Crystal record: Ca4RhGa3 (Pmm2)

The starting structure is a calculated one from the Alexandria database (agm006106471).

Method
We optimised the atoms and lattice with plane-wave r2SCAN in VASP, keeping the symmetry. For comparison we relaxed it with PBEsol (GPAW) and the machine-learned potential PET-MAD-S 1.6.

Computing times, on virtual CPUs of a shared AMD EPYC server
Method | k-points | One run
r2SCAN (VASP) | 10×10×4 | not given
r2SCAN (GPAW) | 10×10×4 | 42 min on 8 CPUs
PBEsol (GPAW) | 10×10×4 | 11 min on 8 CPUs
MVS (VASP) | 10×10×4 | not given
PET-MAD-S 1.6 | n/a | under 1 s on 1 CPU
One run is the wall time to compute the 8-atom cell from scratch, at fixed geometry with those k-points, plus any analysis of its bands, orbitals and charges, which differs between methods.

The density of states is a broadened average over interpolated bands, and can be 20% or more from the value at the Fermi level itself.

Structure
The crystal is orthorhombic, Pmm2 (No. 25), with a = 4.274 Å, b = 4.286 Å, c = 11.039 Å. Its sites are Ca 1a (0, 0, 0.9983), 1c (1/2, 0, 0.7006), 1b (0, 1/2, 0.4780), 1d (1/2, 1/2, 0.2022); Ga 1c (1/2, 0, 0.4007), 1b (0, 1/2, 0.7790), 1d (1/2, 1/2, 0.9121); Rh 1a (0, 0, 0.2897).

Stability
At 0 K, PET-MAD-S 1.6 finds no imaginary vibration in a supercell of 32 atoms.

Properties
Method | Formation energy (eV/atom) | Volume per atom (Å³) | Bulk modulus (GPa) | Density of states at E_F (states/eV per atom)
r2SCAN | −0.538 | 25.27 | n/a | 0.55
PBEsol | −0.474 | 24.58 | n/a | 0.56
PET-MAD-S 1.6 | −0.549 | 25.51 | 39 | n/a

It has no band gap in r2SCAN, and the states at the Fermi level are mainly Ga p and Rh d.